Relaxed structures: ZrVW

Biaxial strain was applied to ZrVW in the (010) plane. Positive strain is tensile. Indices refer to the conventional cell of the ordered crystal (Imma). On the cubic axes of the simpler crystal in which V and W aren't told apart, (010) is of the type {110}. The atoms and the rest of the lattice relaxed, so that the only stress is the imposed one.

ZrVW (Imma), relaxed in PBE (VASP):
{"group": "Imma", "cell": {"a": 5.31, "b": 5.325, "c": 7.479}, "sites": [["V", "4b", 0, 0, 0.5], ["W", "4c", 0.25, 0.25, 0.25], ["Zr", "4e", 0, 0.25, 0.8748]]}

ZrVW (Imma), -1.2% biaxial strain in the (010) plane, relaxed in PBE (VASP):
{"group": "Imma", "cell": {"a": 5.246, "b": 5.4, "c": 7.39}, "sites": [["V", "4b", 0, 0, 0.5], ["W", "4c", 0.25, 0.25, 0.25], ["Zr", "4e", 0, 0.25, 0.8748]]}

ZrVW (Imma), +1.2% biaxial strain in the (010) plane, relaxed in PBE (VASP):
{"group": "Imma", "cell": {"a": 5.249, "b": 5.374, "c": 7.569}, "sites": [["V", "4c", 0.25, 0.25, 0.25], ["W", "4b", 0, 0, 0.5], ["Zr", "4e", 0, 0.25, 0.8753]]}

ZrVW (Imma), +2.4% biaxial strain in the (010) plane, relaxed in PBE (VASP):
{"group": "Imma", "cell": {"a": 5.17, "b": 5.438, "c": 7.659}, "sites": [["V", "4c", 0.25, 0.25, 0.25], ["W", "4b", 0, 0, 0.5], ["Zr", "4e", 0, 0.25, 0.8755]]}

ZrVW (Imma), +2.4% biaxial strain in the (010) plane, other dimensions held, relaxed in PBE (VASP):
{"group": "Imma", "cell": {"a": 5.325, "b": 5.438, "c": 7.659}, "sites": [["V", "4c", 0.25, 0.25, 0.25], ["W", "4b", 0, 0, 0.5], ["Zr", "4e", 0, 0.25, 0.8751]]}
